Relaxed structures: AlN

Biaxial strain was applied to AlN in the (001) plane. Positive strain is tensile. The atoms and the rest of the lattice relaxed, so that the only stress is the imposed one.

AlN (Fm-3m), relaxed in WC (GPAW):
{"group": "Fm-3m", "cell": {"a": 4.056}, "sites": [["Al", "4a", 0, 0, 0], ["N", "4b", 0, 0, 0.5]]}

AlN (Fm-3m), -1.2% biaxial strain in the (001) plane, relaxed in r2SCAN (VASP):
{"group": "I4/mmm", "cell": {"a": 2.818, "c": 4.072}, "sites": [["Al", "2a", 0, 0, 0], ["N", "2b", 0, 0, 0.5]]}

AlN (Fm-3m), -1.2% biaxial strain in the (001) plane, relaxed in PBEsol (VASP):
{"group": "I4/mmm", "cell": {"a": 2.826, "c": 4.082}, "sites": [["Al", "2a", 0, 0, 0], ["N", "2b", 0, 0, 0.5]]}

AlN (Fm-3m), -1.2% biaxial strain in the (001) plane, relaxed in WC (GPAW):
{"group": "I4/mmm", "cell": {"a": 2.833, "c": 4.094}, "sites": [["Al", "2a", 0, 0, 0], ["N", "2b", 0, 0, 0.5]]}

AlN (Fm-3m), -1.2% biaxial strain in the (001) plane, relaxed in SCAN+rVV10 (VASP):
{"group": "I4/mmm", "cell": {"a": 2.812, "c": 4.061}, "sites": [["Al", "2a", 0, 0, 0], ["N", "2b", 0, 0, 0.5]]}

AlN (Fm-3m), +1.2% biaxial strain in the (001) plane, relaxed in r2SCAN (VASP):
{"group": "I4/mmm", "cell": {"a": 2.887, "c": 3.999}, "sites": [["Al", "2a", 0, 0, 0], ["N", "2b", 0, 0, 0.5]]}

AlN (Fm-3m), +1.2% biaxial strain in the (001) plane, relaxed in PBEsol (VASP):
{"group": "I4/mmm", "cell": {"a": 2.894, "c": 4.01}, "sites": [["Al", "2a", 0, 0, 0], ["N", "2b", 0, 0, 0.5]]}

AlN (Fm-3m), +1.2% biaxial strain in the (001) plane, relaxed in WC (GPAW):
{"group": "I4/mmm", "cell": {"a": 2.902, "c": 4.021}, "sites": [["Al", "2a", 0, 0, 0], ["N", "2b", 0, 0, 0.5]]}

AlN (Fm-3m), +1.2% biaxial strain in the (001) plane, relaxed in SCAN+rVV10 (VASP):
{"group": "I4/mmm", "cell": {"a": 2.88, "c": 3.99}, "sites": [["Al", "2a", 0, 0, 0], ["N", "2b", 0, 0, 0.5]]}

AlN (Fm-3m), +2.4% biaxial strain in the (001) plane, relaxed in r2SCAN (VASP):
{"group": "I4/mmm", "cell": {"a": 2.921, "c": 3.966}, "sites": [["Al", "2a", 0, 0, 0], ["N", "2b", 0, 0, 0.5]]}

AlN (Fm-3m), +2.4% biaxial strain in the (001) plane, relaxed in PBEsol (VASP):
{"group": "I4/mmm", "cell": {"a": 2.929, "c": 3.978}, "sites": [["Al", "2a", 0, 0, 0], ["N", "2b", 0, 0, 0.5]]}

AlN (Fm-3m), +2.4% biaxial strain in the (001) plane, relaxed in WC (GPAW):
{"group": "I4/mmm", "cell": {"a": 2.937, "c": 3.988}, "sites": [["Al", "2a", 0, 0, 0], ["N", "2b", 0, 0, 0.5]]}

AlN (Fm-3m), +2.4% biaxial strain in the (001) plane, relaxed in SCAN+rVV10 (VASP):
{"group": "I4/mmm", "cell": {"a": 2.914, "c": 3.958}, "sites": [["Al", "2a", 0, 0, 0], ["N", "2b", 0, 0, 0.5]]}

AlN (Fm-3m), +2.4% biaxial strain in the (001) plane, other dimensions held, relaxed in r2SCAN (VASP):
{"group": "I4/mmm", "cell": {"a": 2.921, "c": 4.034}, "sites": [["Al", "2a", 0, 0, 0], ["N", "2b", 0, 0, 0.5]]}

AlN (Fm-3m), +2.4% biaxial strain in the (001) plane, other dimensions held, relaxed in PBEsol (VASP):
{"group": "I4/mmm", "cell": {"a": 2.929, "c": 4.045}, "sites": [["Al", "2a", 0, 0, 0], ["N", "2b", 0, 0, 0.5]]}

AlN (Fm-3m), +2.4% biaxial strain in the (001) plane, other dimensions held, relaxed in WC (GPAW):
{"group": "I4/mmm", "cell": {"a": 2.937, "c": 4.056}, "sites": [["Al", "2a", 0, 0, 0], ["N", "2b", 0, 0, 0.5]]}

AlN (Fm-3m), +2.4% biaxial strain in the (001) plane, other dimensions held, relaxed in SCAN+rVV10 (VASP):
{"group": "I4/mmm", "cell": {"a": 2.914, "c": 4.024}, "sites": [["Al", "2a", 0, 0, 0], ["N", "2b", 0, 0, 0.5]]}
